Computed properties of MgAgIn (F-43m)

This crystal was built from MgPtIn (F-43m) by replacing Pt by Ag.

r2SCAN: meta-GGA DFT (VASP), gave the structure
PET-OMAD-S: machine-learned potential, relaxed for itself
LAK: meta-GGA DFT (VASP), relaxed for itself

Computing times, on virtual CPUs of a shared Intel Xeon server
Method | k-points | One run
r2SCAN (VASP) | 10×10×10 | 2.3 min on 1 CPU
LAK (VASP) | 10×10×10 | 4 min on 1 CPU
HSE06 (VASP) | 8×8×8 | 4.8 min on 4 CPUs
PET-OMAD-S | n/a | under 1 s on 1 CPU
One run is the wall time to compute the 3-atom cell from scratch, at fixed geometry with those k-points, plus any analysis of its bands, orbitals and charges, which differs between methods. HSE06 (VASP) takes its exact exchange from every second k-point along each axis.

The thermal expansion is from quasi-harmonic theory to first order, for the perfect crystal. Against 74 measured crystals, r2SCAN's mean coefficient was typically 10% off, and one time in ten 30% or more. PBEsol's was no worse, at 9% and 21%. The phonons were computed in supercells, with k-meshes of their own and a smearing of 0.3 eV. The learned potential's expansion is only a rough guide: typically 10% off PBEsol's, and at times a third or more. A metal's electrons add a small part, which the learned potential leaves out. The heat capacity is that of harmonic phonons and any free electrons at the static lattice, with the work of expansion. Against 65 measured crystals, the heat capacity in r2SCAN or PBEsol was typically 1.5% off, and one time in ten 5% or more.

The crystal is cubic, F-43m (No. 216), with a = 6.493 Å. Its sites are Mg 4a (0, 0, 0); In 4b (0, 0, 1/2); Ag 4c (1/4, 1/4, 1/4).

At 0 K, r2SCAN finds no imaginary vibration at the zone centre.

Property | r2SCAN | PET-OMAD-S | LAK
Formation energy (eV/atom) | −0.122 | −0.109 | −0.014
Volume per atom (Å³) | 22.81 | 22.55 | 24.61
Mean linear thermal expansion coefficient at 300 K (10⁻⁶/K) | 17.2 | 18.5 | n/a
Heat capacity at constant pressure at 300 K (J/(K·mol of atoms)) | 25.0 | 24.8 | n/a

It has no band gap in r2SCAN, and the states at the Fermi level are mainly In p and Ag p. It has none in HSE06 either.